SrCaMn4Ge4 (Cmmm)

This crystal was derived from SrMn2Ge2 (I4/mmm) by replacing 50% of the Sr by Ca in an ordered pattern.

r2SCAN: meta-GGA DFT (our DFT code), gave the structure
HSE06: hybrid DFT (our DFT code), relaxed for itself

Computing times, on virtual CPUs of a shared AMD EPYC server
Method | k-points | One run
r2SCAN (our DFT code) | 6×6×6 | 97 s on 2 CPUs
SCAN (VASP) | 6×6×6 | not given
HLE17 (VASP) | 6×6×6 | not given
HSE06 (our DFT code) | 6×6×6 | 66 s on 16 CPUs
PBEsol+DMFT (w2dynamics) | 6×6×6 | not given
One run is the wall time to compute the 10-atom cell from scratch, at fixed geometry with those k-points, plus any analysis of its bands, orbitals and charges, which differs between methods. DMFT's k-points and times are for primitive cells, which can have fewer atoms, and one run covers its bands and all the iterations of its loop.

r2SCAN tends to overstate a metal's moments. The formation energy's elemental references include antiferromagnetic fcc Mn. HSE06 tends to make a metal's bands too wide and its moments too large, so a GGA is often nearer to measurement. Bulk SrCaMn4Ge4 was computed with parallel spins. At its relaxed geometry under PBEsol, the lower of two antiparallel starts ends within 15 meV per magnetic atom, so the true order is left open. That test may not hold for r2SCAN, which finds much larger moments.

Method | Formation energy (eV/atom) | Spin moment per atom (μB) | Volume per atom (Å³) | Bulk modulus (GPa)
r2SCAN | −0.455 | 1.57 | 20.17 | n/a
HSE06 | −0.409 | 1.68 | 20.96 | 60

It has no band gap in r2SCAN. It has none in HSE06 either. PBEsol in our DFT code disagrees on the volume per atom, giving 17.35 Å³. LDA in the program VASP disagrees on the spin moment per atom, giving 0.99 μB. Dynamical mean-field theory (PBEsol+DMFT in w2dynamics; U = 6 eV and J = 0.76 eV on Mn d) describes the paramagnet at 600 K. Such results depend on U and J. The paramagnet is a bad metal, in which d electrons of Mn scatter too strongly to form quasiparticles, so it has no mass enhancement. It has unscreened d moments of up to 3.4 μB.

At 0 K, r2SCAN finds no imaginary vibration at the zone centre. Its r2SCAN energy of mixing from SrMn2Ge2 and CaMn2Ge2 in the I4/mmm structure is +6 meV/atom.

The crystal is orthorhombic (Cmmm). Its primitive cell in JSON:
{"lattice_angstrom": [[4.2786, 4.2786, 0.0], [4.2784, -4.2784, 0.0], [-2.1393, -2.1393, -5.5082]], "species": ["Mn", "Mn", "Mn", "Mn", "Ge", "Ge", "Ge", "Ge", "Ca", "Sr"], "fractional": [[0.5, 0.2479, 0.5], [0.0, 0.7521, 0.5], [0.0, 0.2479, 0.5], [0.5, 0.7521, 0.5], [0.6205, 0.0, 0.241], [0.1226, 0.5, 0.2451], [0.8774, 0.5, 0.7549], [0.3795, 0.0, 0.759], [0.0, 0.0, 0.0], [0.5, 0.5, 0.0]]}